Crystal record: Cd3Hg9S10Se2 (Pm)

Cd3Hg9S10Se2 was modelled from Zn6S5Se (R3m; itself made from ZnS by substitution) by replacing Zn by Cd, then replacing 75% of the Cd by Hg in an ordered pattern.

Method
The geometry is from r2SCAN (VASP, 450 eV cutoff) under symmetry constraints. Single-point runs followed with the hybrid HSE06 (VASP). Values from PBEsol (VASP) follow a separate relaxation.

Computing times, on virtual CPUs of a shared AMD EPYC server
Method | k-points | One run
r2SCAN (VASP) | 5×3×1 | 5.3 min on 8 CPUs
PBEsol (VASP) | 5×3×1 | 5.9 min on 2 CPUs
HSE06 (VASP) | 3×2×1 | 6.7 min on 16 CPUs
One run is the wall time to compute the 24-atom cell from scratch, at fixed geometry with those k-points, plus any analysis of its bands, orbitals and charges, which differs between methods.

Spin-orbit coupling is left out of the properties listed below, though the crystal holds Hg. The formation energy's elemental references include the S8 molecule.

Structure
The crystal is monoclinic (Pm). Its primitive cell in fractional coordinates:
a, b, c = 4.224, 7.298, 20.846 Å; α, β, γ = 96.69°, 90°, 90°
S 0.5 0.098 0.7968
S 0 0.6019 0.797
S 0 0.0429 0.1256
S 0.5 0.5397 0.1261
S 0.5 0.9292 0.2901
S 0 0.4288 0.2884
S 0 0.3207 0.9613
S 0.5 0.82 0.9598
S 0 0.8163 0.4547
S 0.5 0.3209 0.4539
Hg 0.5 0.0576 0.6737
Hg 0 0.5578 0.6738
Hg 0 0.1648 0.493
Hg 0.5 0.8877 0.1656
Hg 0 0.2801 0.8375
Hg 0 0.9989 0.0014
Hg 0.5 0.5018 0.0017
Hg 0 0.7748 0.3297
Hg 0.5 0.2766 0.3291
Cd 0.5 0.666 0.4936
Cd 0 0.3885 0.1649
Cd 0.5 0.7788 0.8366
Se 0 0.2077 0.6232
Se 0.5 0.7073 0.6227

Properties
Method | Band gap (eV) | Formation energy (eV/atom) | Volume per atom (Å³)
r2SCAN | 0.00 | −0.341 | 26.59
HSE06 | 0.37 | n/a | n/a
PBEsol | 0.00 | −0.280 | 25.93

It has no band gap in r2SCAN.

Stability
At 0 K, the machine-learned potential PET-OMAD-S finds no imaginary vibration in a supercell of 48 atoms.